Relaxed structures: Fe3Pt2Ni3

Shear strain was applied to Fe3Pt2Ni3 between [100] and [010]. The strain is the decrease of the right angle between them, in hundredths of a radian. Only the atoms relaxed in the strained cells.

Fe3Pt2Ni3 (Pmmm), spin-polarized, relaxed in PBE (VASP):
{"group": "Pmmm", "cell": {"a": 3.688, "b": 3.713, "c": 7.36}, "sites": [["Fe", "1g", 0, 0.5, 0.5], ["Fe", "2t", 0.5, 0.5, 0.2495], ["Ni", "1b", 0.5, 0, 0], ["Ni", "1d", 0.5, 0, 0.5], ["Ni", "1e", 0, 0.5, 0], ["Pt", "2q", 0, 0, 0.2486]]}

Fe3Pt2Ni3 (Pmmm), +1.5% shear strain between [100] and [010], spin-polarized, relaxed in PBE (VASP):
{"group": "P2/m", "cell": {"a": 3.688, "b": 7.36, "c": 3.713, "beta": 90.86}, "sites": [["Fe", "1f", 0, 0.5, 0.5], ["Fe", "2l", 0.5, 0.2495, 0.5], ["Ni", "1c", 0, 0, 0.5], ["Ni", "1d", 0.5, 0, 0], ["Ni", "1e", 0.5, 0.5, 0], ["Pt", "2i", 0, 0.2486, 0]]}

Fe3Pt2Ni3 (Pmmm), +3% shear strain between [100] and [010], spin-polarized, relaxed in PBE (VASP):
{"group": "P2/m", "cell": {"a": 3.689, "b": 7.36, "c": 3.713, "beta": 91.72}, "sites": [["Fe", "1f", 0, 0.5, 0.5], ["Fe", "2l", 0.5, 0.2494, 0.5], ["Ni", "1c", 0, 0, 0.5], ["Ni", "1d", 0.5, 0, 0], ["Ni", "1e", 0.5, 0.5, 0], ["Pt", "2i", 0, 0.2485, 0]]}

Fe3Pt2Ni3 (Pmmm), +4.5% shear strain between [100] and [010], spin-polarized, relaxed in PBE (VASP):
{"group": "P2/m", "cell": {"a": 3.689, "b": 7.36, "c": 3.714, "beta": 92.58}, "sites": [["Fe", "1f", 0, 0.5, 0.5], ["Fe", "2l", 0.5, 0.2494, 0.5], ["Ni", "1c", 0, 0, 0.5], ["Ni", "1d", 0.5, 0, 0], ["Ni", "1e", 0.5, 0.5, 0], ["Pt", "2i", 0, 0.2485, 0]]}
